Relaxed structures: AuCu3OS

In AuCu3OS, one S atom in 4 was replaced by P, Se or Br. All runs used one cell of 24 atoms, in which the atoms and the lattice relaxed.

P substituting for S in AuCu3OS (R3m), 1 in 4, relaxed in PBE (VASP):
{"group": "R3m", "cell": {"a": 12.155, "c": 9.587}, "sites": [["Au", "3a", 0, 0, 0.7421], ["Au", "9b", 0.0087, 0.5043, 0.7414], ["Cu", "9b", 0.0771, 0.1541, 0.418], ["Cu", "9b", 0.1811, 0.0906, 0.0846], ["Cu", "18c", 0.0111, 0.2506, 0.7544], ["O", "3a", 0, 0, 0.5154], ["O", "9b", 0.0029, 0.5015, 0.52], ["P", "3a", 0, 0, 0.98], ["S", "9b", 0.0004, 0.5002, 0.9814]]}

Se substituting for S in AuCu3OS (R3m), 1 in 4, relaxed in PBE (VASP):
{"group": "R3m", "cell": {"a": 13.239, "c": 8.519}, "sites": [["Au", "3a", 0, 0, 0.7294], ["Au", "9b", 0.0049, 0.5024, 0.7406], ["Cu", "9b", 0.0779, 0.1558, 0.417], ["Cu", "9b", 0.1877, 0.0939, 0.0913], ["Cu", "18c", 0.0085, 0.2501, 0.7542], ["O", "3a", 0, 0, 0.4814], ["O", "9b", 0.0092, 0.5046, 0.4942], ["S", "9b", 0.0008, 0.5004, 0.0077], ["Se", "3a", 0, 0, 0.0119]]}

Br substituting for S in AuCu3OS (R3m), 1 in 4, relaxed in PBE (VASP):
{"group": "R3m", "cell": {"a": 12.001, "c": 9.864}, "sites": [["Au", "3a", 0, 0, 0.709], ["Au", "9b", 0.1686, 0.3371, 0.0688], ["Br", "3a", 0, 0, 0.9633], ["Cu", "9b", 0.0769, 0.1539, 0.3875], ["Cu", "9b", 0.1394, 0.0697, 0.1772], ["Cu", "18c", 0.0179, 0.2576, 0.7453], ["O", "3a", 0, 0, 0.4927], ["O", "9b", 0.1692, 0.3383, 0.8507], ["S", "9b", 0.1728, 0.3456, 0.3035]]}
